Relaxed structures: GeO2

Films of GeO2 with (110) faces were cut to different thicknesses. Each has the bulk's composition, and bare surfaces. The in-plane lattice was held at the bulk's, and all atoms relaxed.

The (110) surface of GeO2 (C2221), 4.4 Å film, relaxed in PBEsol:
12
Lattice="8.6474 0 0 0 5.1649 0 0 0 16.0594" pbc="T T F"
O 0.29 4.427 6.806
O 3.676 3.427 6.888
O 6.517 2.652 7.112
O 4.75 0.735 7.809
Ge 4.894 2.454 7.782
Ge 7.979 3.274 7.805
Ge 0.57 0.258 8.278
O 0.426 1.977 8.251
Ge 3.655 4.603 8.255
O 2.193 0.06 8.947
O 7.999 4.45 9.171
O 4.613 3.45 9.254

The (110) surface of GeO2 (C2221), 13.2 Å film, relaxed in PBEsol:
36
Lattice="8.6474 0 0 0 5.1649 0 0 0 24.8511" pbc="T T F"
O 3.427 2.98 6.143
O 6.354 2.978 6.533
Ge 4.618 2.656 7.235
O 8.421 4.866 7.15
Ge 7.811 3.262 7.314
O 5.104 1.094 7.97
O 2.387 0.431 8.069
O 0.217 2.263 8.246
Ge 0.711 0.553 8.402
Ge 3.961 0.083 8.807
O 4.609 3.631 8.777
O 0.174 4.997 9.897
O 3.737 0.505 10.521
O 6.461 0.281 11.278
Ge 8.189 0.42 11.432
O 0.032 2.1 11.591
Ge 4.817 0.002 11.8
O 4.635 3.449 12.134
O 0.311 4.687 12.717
Ge 0.493 2.969 13.052
O 4.355 0.872 13.26
Ge 3.865 2.552 13.419
O 2.137 2.69 13.573
O 8.061 2.466 14.33
O 4.498 3.139 14.954
Ge 8.285 2.889 16.045
O 0.285 4.505 16.074
Ge 5.035 2.418 16.449
O 4.541 0.708 16.605
O 6.711 2.54 16.782
O 0.781 1.877 16.881
Ge 3.487 4.875 17.537
Ge 0.294 0.316 17.616
O 4.097 3.27 17.701
O 2.03 5.159 18.319
O 7.751 5.157 18.708
